Relaxed structures: HfCo5

In HfCo5, every Hf atom was replaced by Ti or Zr. Each began in the structure of HfCo5, and the atoms and the lattice relaxed within its symmetry.

HfCo5 (F-43m), spin-polarized, relaxed in optB86b-vdW (VASP):
{"group": "F-43m", "cell": {"a": 6.632}, "sites": [["Co", "4c", 0.25, 0.25, 0.25], ["Co", "16e", 0.1242, 0.1242, 0.6242], ["Hf", "4a", 0, 0, 0]]}

HfCo5 (F-43m), spin-polarized, relaxed in mBEEF (VASP):
{"group": "F-43m", "cell": {"a": 6.667}, "sites": [["Co", "4c", 0.25, 0.25, 0.25], ["Co", "16e", 0.1261, 0.1261, 0.6261], ["Hf", "4a", 0, 0, 0]]}

HfCo5 (F-43m), spin-polarized, relaxed in HSE06 (our DFT code):
{"group": "F-43m", "cell": {"a": 6.82}, "sites": [["Co", "4c", 0.25, 0.25, 0.25], ["Co", "16e", 0.1273, 0.1273, 0.6273], ["Hf", "4a", 0, 0, 0]]}

HfCo5 (F-43m), spin-polarized, relaxed in HISS (our DFT code):
{"group": "F-43m", "cell": {"a": 6.913}, "sites": [["Co", "4c", 0.25, 0.25, 0.25], ["Co", "16e", 0.1283, 0.1283, 0.6283], ["Hf", "4a", 0, 0, 0]]}

TiCo5 (F-43m), spin-polarized, relaxed in optB86b-vdW (VASP) (doubtful):
{"group": "F-43m", "cell": {"a": 6.519}, "sites": [["Co", "4c", 0.25, 0.25, 0.25], ["Co", "16e", 0.1245, 0.1245, 0.6245], ["Ti", "4a", 0, 0, 0]]}

ZrCo5 (F-43m), spin-polarized, relaxed in optB86b-vdW (VASP):
{"group": "F-43m", "cell": {"a": 6.66}, "sites": [["Co", "4c", 0.25, 0.25, 0.25], ["Co", "16e", 0.1241, 0.1241, 0.6241], ["Zr", "4a", 0, 0, 0]]}

ZrCo5 (F-43m), spin-polarized, relaxed in mBEEF (VASP):
{"group": "F-43m", "cell": {"a": 6.713}, "sites": [["Co", "4c", 0.25, 0.25, 0.25], ["Co", "16e", 0.1261, 0.1261, 0.6261], ["Zr", "4a", 0, 0, 0]]}

ZrCo5 (F-43m), spin-polarized, relaxed in HISS (our DFT code):
{"group": "F-43m", "cell": {"a": 6.95}, "sites": [["Co", "4c", 0.25, 0.25, 0.25], ["Co", "16e", 0.1283, 0.1283, 0.6283], ["Zr", "4a", 0, 0, 0]]}

TiCo5 (F-43m), held on the lattice of HfCo5, spin-polarized, relaxed in r2SCAN (our DFT code) (doubtful):
{"group": "F-43m", "cell": {"a": 6.691}, "sites": [["Co", "4c", 0.25, 0.25, 0.25], ["Co", "16e", 0.1249, 0.1249, 0.6249], ["Ti", "4a", 0, 0, 0]]}

TiCo5 (F-43m), held on the lattice of HfCo5, spin-polarized, relaxed in PBEsol (our DFT code) (doubtful):
{"group": "F-43m", "cell": {"a": 6.604}, "sites": [["Co", "4c", 0.25, 0.25, 0.25], ["Co", "16e", 0.1244, 0.1244, 0.6244], ["Ti", "4a", 0, 0, 0]]}

TiCo5 (F-43m), held on the lattice of HfCo5, spin-polarized, relaxed in optB86b-vdW (VASP) (doubtful):
{"group": "F-43m", "cell": {"a": 6.632}, "sites": [["Co", "4c", 0.25, 0.25, 0.25], ["Co", "16e", 0.1245, 0.1245, 0.6245], ["Ti", "4a", 0, 0, 0]]}

TiCo5 (F-43m), held on the lattice of HfCo5, spin-polarized, relaxed in mBEEF (VASP) (doubtful):
{"group": "F-43m", "cell": {"a": 6.668}, "sites": [["Co", "4c", 0.25, 0.25, 0.25], ["Co", "16e", 0.126, 0.126, 0.626], ["Ti", "4a", 0, 0, 0]]}
